Orthorhombic WMoGe2Si2 from first principles

The starting structure is that of WSi2 (I4/mmm), with 1/2 of the W replaced by Mo and 1/2 of the Si replaced by Ge in one ordered arrangement.

How was it computed?
Quantum ESPRESSO relaxed the cell in PBE, with SPMS 1.0 norm-conserving PBE pseudopotentials, cutoffs of 50 Ry for the orbitals and 200 Ry for the density, and Gaussian smearing of 0.1 eV. A copy was also relaxed with the machine-learned potential PET-OMAD-S.

Computing times, on virtual CPUs of a shared server
Method | k-points | One run
PBE (Quantum ESPRESSO) | 9×9×8 | 96 s on 6 CPUs
PET-OMAD-S | n/a | under 1 s on 1 CPU
One run is the wall time to compute the 6-atom cell from scratch, at fixed geometry with those k-points, plus any analysis of its bands, orbitals and charges, which differs between methods.

The density of states is a broadened average over interpolated bands, and can be 20% or more from the value at the Fermi level itself.

Where are the atoms?
data_WMoGe2Si2
_symmetry_space_group_name_H-M 'Cmmm'
_symmetry_Int_Tables_number 65
_cell_length_a 4.649
_cell_length_b 8.078
_cell_length_c 4.64
_cell_angle_alpha 90
_cell_angle_beta 90
_cell_angle_gamma 90
loop_
_atom_site_label
_atom_site_fract_x
_atom_site_fract_y
_atom_site_fract_z
Si1 0 0.1608 0.5
Ge1 0 0.3344 0
Mo1 0 0.5 0.5
W1 0 0 0

What is known of its stability?
At 0 K, PBE in the program GPAW finds no imaginary vibration at the zone centre.

What does the calculation predict?
Property | PBE | PET-OMAD-S
Formation energy (eV/atom) | −0.191 | −0.302
Volume per atom (Å³) | 14.52 | 14.10
Bulk modulus (GPa) | n/a | 195
Density of states at E_F (states/eV per atom) | 0.16 | n/a
Highest phonon at Γ (cm⁻¹) | n/a | 375

It has no band gap in PBE, and the states at the Fermi level are mainly Mo d and W d.